Relaxed structures: MgLaZnIn2

In MgLaZnIn2, every Mg atom was replaced by Al, Ag or Cd. Each began in the structure of MgLaZnIn2, and the atoms and the lattice relaxed within its symmetry.

MgLaZnIn2 (I4mm), relaxed in PBEsol (our DFT code):
{"group": "I4mm", "cell": {"a": 4.476, "c": 11.792}, "sites": [["In", "4b", 0, 0.5, 0.265], ["La", "2a", 0, 0, 0.9986], ["Mg", "2a", 0, 0, 0.6143], ["Zn", "2a", 0, 0, 0.4006]]}

MgLaZnIn2 (I4mm), relaxed in AM05 (VASP):
{"group": "I4mm", "cell": {"a": 4.478, "c": 11.823}, "sites": [["In", "4b", 0, 0.5, 0.2652], ["La", "2a", 0, 0, 0.9984], ["Mg", "2a", 0, 0, 0.6143], ["Zn", "2a", 0, 0, 0.4006]]}

MgLaZnIn2 (I4mm), relaxed in vdW-DF3-opt1 (Quantum ESPRESSO):
{"group": "I4mm", "cell": {"a": 4.492, "c": 11.735}, "sites": [["In", "4b", 0, 0.5, 0.2642], ["La", "2a", 0, 0, 0.9992], ["Mg", "2a", 0, 0, 0.6147], ["Zn", "2a", 0, 0, 0.4012]]}

MgLaZnIn2 (I4mm), relaxed in r2SCAN+rVV10 (VASP):
{"group": "I4mm", "cell": {"a": 4.508, "c": 11.818}, "sites": [["In", "4b", 0, 0.5, 0.2642], ["La", "2a", 0, 0, 0.0001], ["Mg", "2a", 0, 0, 0.6148], ["Zn", "2a", 0, 0, 0.4003]]}

MgLaZnIn2 (I4mm), relaxed in HSE06 (our DFT code):
{"group": "I4mm", "cell": {"a": 4.53, "c": 11.922}, "sites": [["In", "4b", 0, 0.5, 0.264], ["La", "2a", 0, 0, 0.0011], ["Mg", "2a", 0, 0, 0.6144], ["Zn", "2a", 0, 0, 0.4001]]}

MgLaZnIn2 (I4mm), relaxed in WC (SIESTA):
{"group": "I4mm", "cell": {"a": 4.458, "c": 11.959}, "sites": [["In", "4b", 0, 0.5, 0.2656], ["La", "2a", 0, 0, 0.9978], ["Mg", "2a", 0, 0, 0.6127], ["Zn", "2a", 0, 0, 0.402]]}

AlLaZnIn2 (I4mm), relaxed in PBEsol (our DFT code):
{"group": "I4mm", "cell": {"a": 4.493, "c": 11.188}, "sites": [["Al", "2a", 0, 0, 0.6132], ["In", "4b", 0, 0.5, 0.2616], ["La", "2a", 0, 0, 0.0084], ["Zn", "2a", 0, 0, 0.3988]]}

AlLaZnIn2 (I4mm), relaxed in AM05 (VASP):
{"group": "I4mm", "cell": {"a": 4.488, "c": 11.221}, "sites": [["Al", "2a", 0, 0, 0.6131], ["In", "4b", 0, 0.5, 0.2615], ["La", "2a", 0, 0, 0.0085], ["Zn", "2a", 0, 0, 0.399]]}

AlLaZnIn2 (I4mm), relaxed in vdW-DF3-opt1 (Quantum ESPRESSO):
{"group": "I4mm", "cell": {"a": 4.511, "c": 11.169}, "sites": [["Al", "2a", 0, 0, 0.6136], ["In", "4b", 0, 0.5, 0.2615], ["La", "2a", 0, 0, 0.008], ["Zn", "2a", 0, 0, 0.3992]]}

AlLaZnIn2 (I4mm), relaxed in HSE06 (our DFT code):
{"group": "I4mm", "cell": {"a": 4.525, "c": 11.411}, "sites": [["Al", "2a", 0, 0, 0.6136], ["In", "4b", 0, 0.5, 0.2608], ["La", "2a", 0, 0, 0.0085], ["Zn", "2a", 0, 0, 0.3999]]}

AlLaZnIn2 (I4mm), relaxed in WC (SIESTA):
{"group": "I4mm", "cell": {"a": 4.493, "c": 11.242}, "sites": [["Al", "2a", 0, 0, 0.6127], ["In", "4b", 0, 0.5, 0.2618], ["La", "2a", 0, 0, 0.0084], ["Zn", "2a", 0, 0, 0.3988]]}

AgLaZnIn2 (I4mm), relaxed in PBEsol (our DFT code):
{"group": "I4mm", "cell": {"a": 4.431, "c": 11.61}, "sites": [["Ag", "2a", 0, 0, 0.6159], ["In", "4b", 0, 0.5, 0.2611], ["La", "2a", 0, 0, 0.0032], ["Zn", "2a", 0, 0, 0.4022]]}

AgLaZnIn2 (I4mm), relaxed in AM05 (VASP):
{"group": "I4mm", "cell": {"a": 4.433, "c": 11.627}, "sites": [["Ag", "2a", 0, 0, 0.616], ["In", "4b", 0, 0.5, 0.2611], ["La", "2a", 0, 0, 0.0031], ["Zn", "2a", 0, 0, 0.4024]]}

AgLaZnIn2 (I4mm), relaxed in vdW-DF3-opt1 (Quantum ESPRESSO):
{"group": "I4mm", "cell": {"a": 4.44, "c": 11.636}, "sites": [["Ag", "2a", 0, 0, 0.6156], ["In", "4b", 0, 0.5, 0.2612], ["La", "2a", 0, 0, 0.0034], ["Zn", "2a", 0, 0, 0.4022]]}

AgLaZnIn2 (I4mm), relaxed in r2SCAN+rVV10 (VASP):
{"group": "I4mm", "cell": {"a": 4.459, "c": 11.674}, "sites": [["Ag", "2a", 0, 0, 0.6157], ["In", "4b", 0, 0.5, 0.2612], ["La", "2a", 0, 0, 0.0037], ["Zn", "2a", 0, 0, 0.4018]]}

AgLaZnIn2 (I4mm), relaxed in HSE06 (our DFT code):
{"group": "I4mm", "cell": {"a": 4.499, "c": 11.751}, "sites": [["Ag", "2a", 0, 0, 0.6171], ["In", "4b", 0, 0.5, 0.2608], ["La", "2a", 0, 0, 0.0024], ["Zn", "2a", 0, 0, 0.4026]]}

AgLaZnIn2 (I4mm), relaxed in WC (SIESTA):
{"group": "I4mm", "cell": {"a": 4.397, "c": 11.808}, "sites": [["Ag", "2a", 0, 0, 0.6128], ["In", "4b", 0, 0.5, 0.2616], ["La", "2a", 0, 0, 0.005], ["Zn", "2a", 0, 0, 0.4026]]}

CdLaZnIn2 (I4mm), relaxed in PBEsol (our DFT code):
{"group": "I4mm", "cell": {"a": 4.468, "c": 11.778}, "sites": [["Cd", "2a", 0, 0, 0.6131], ["In", "4b", 0, 0.5, 0.2655], ["La", "2a", 0, 0, 0.9997], ["Zn", "2a", 0, 0, 0.3998]]}

CdLaZnIn2 (I4mm), relaxed in AM05 (VASP):
{"group": "I4mm", "cell": {"a": 4.469, "c": 11.809}, "sites": [["Cd", "2a", 0, 0, 0.6131], ["In", "4b", 0, 0.5, 0.2656], ["La", "2a", 0, 0, 0.9995], ["Zn", "2a", 0, 0, 0.3999]]}

CdLaZnIn2 (I4mm), relaxed in vdW-DF3-opt1 (Quantum ESPRESSO):
{"group": "I4mm", "cell": {"a": 4.478, "c": 11.784}, "sites": [["Cd", "2a", 0, 0, 0.6129], ["In", "4b", 0, 0.5, 0.2656], ["La", "2a", 0, 0, 0.9999], ["Zn", "2a", 0, 0, 0.3996]]}

CdLaZnIn2 (I4mm), relaxed in r2SCAN+rVV10 (VASP):
{"group": "I4mm", "cell": {"a": 4.496, "c": 11.87}, "sites": [["Cd", "2a", 0, 0, 0.6128], ["In", "4b", 0, 0.5, 0.2654], ["La", "2a", 0, 0, 0.0005], ["Zn", "2a", 0, 0, 0.3994]]}

CdLaZnIn2 (I4mm), relaxed in HSE06 (our DFT code):
{"group": "I4mm", "cell": {"a": 4.53, "c": 11.94}, "sites": [["Cd", "2a", 0, 0, 0.6132], ["In", "4b", 0, 0.5, 0.2651], ["La", "2a", 0, 0, 0.0005], ["Zn", "2a", 0, 0, 0.3997]]}

CdLaZnIn2 (I4mm), relaxed in WC (SIESTA):
{"group": "I4mm", "cell": {"a": 4.457, "c": 11.836}, "sites": [["Cd", "2a", 0, 0, 0.6114], ["In", "4b", 0, 0.5, 0.2656], ["La", "2a", 0, 0, 0.0013], ["Zn", "2a", 0, 0, 0.3996]]}

AgLaZnIn2 (I4mm), held on the lattice of MgLaZnIn2, relaxed in r2SCAN (our DFT code):
{"group": "I4mm", "cell": {"a": 4.531, "c": 11.857}, "sites": [["Ag", "2a", 0, 0, 0.6162], ["In", "4b", 0, 0.5, 0.261], ["La", "2a", 0, 0, 0.0031], ["Zn", "2a", 0, 0, 0.4024]]}

AgLaZnIn2 (I4mm), held on the lattice of MgLaZnIn2, relaxed in PBEsol (our DFT code):
{"group": "I4mm", "cell": {"a": 4.476, "c": 11.792}, "sites": [["Ag", "2a", 0, 0, 0.6159], ["In", "4b", 0, 0.5, 0.2609], ["La", "2a", 0, 0, 0.0029], ["Zn", "2a", 0, 0, 0.4029]]}

AgLaZnIn2 (I4mm), held on the lattice of MgLaZnIn2, relaxed in AM05 (VASP):
{"group": "I4mm", "cell": {"a": 4.478, "c": 11.825}, "sites": [["Ag", "2a", 0, 0, 0.6158], ["In", "4b", 0, 0.5, 0.2609], ["La", "2a", 0, 0, 0.0029], ["Zn", "2a", 0, 0, 0.4032]]}

AgLaZnIn2 (I4mm), held on the lattice of MgLaZnIn2, relaxed in vdW-DF3-opt1 (Quantum ESPRESSO):
{"group": "I4mm", "cell": {"a": 4.492, "c": 11.733}, "sites": [["Ag", "2a", 0, 0, 0.616], ["In", "4b", 0, 0.5, 0.261], ["La", "2a", 0, 0, 0.003], ["Zn", "2a", 0, 0, 0.4025]]}

AgLaZnIn2 (I4mm), held on the lattice of MgLaZnIn2, relaxed in HSE06 (our DFT code):
{"group": "I4mm", "cell": {"a": 4.532, "c": 11.912}, "sites": [["Ag", "2a", 0, 0, 0.617], ["In", "4b", 0, 0.5, 0.2607], ["La", "2a", 0, 0, 0.002], ["Zn", "2a", 0, 0, 0.4032]]}

AgLaZnIn2 (I4mm), held on the lattice of MgLaZnIn2, relaxed in WC (SIESTA):
{"group": "I4mm", "cell": {"a": 4.458, "c": 11.956}, "sites": [["Ag", "2a", 0, 0, 0.6129], ["In", "4b", 0, 0.5, 0.2615], ["La", "2a", 0, 0, 0.0047], ["Zn", "2a", 0, 0, 0.4029]]}
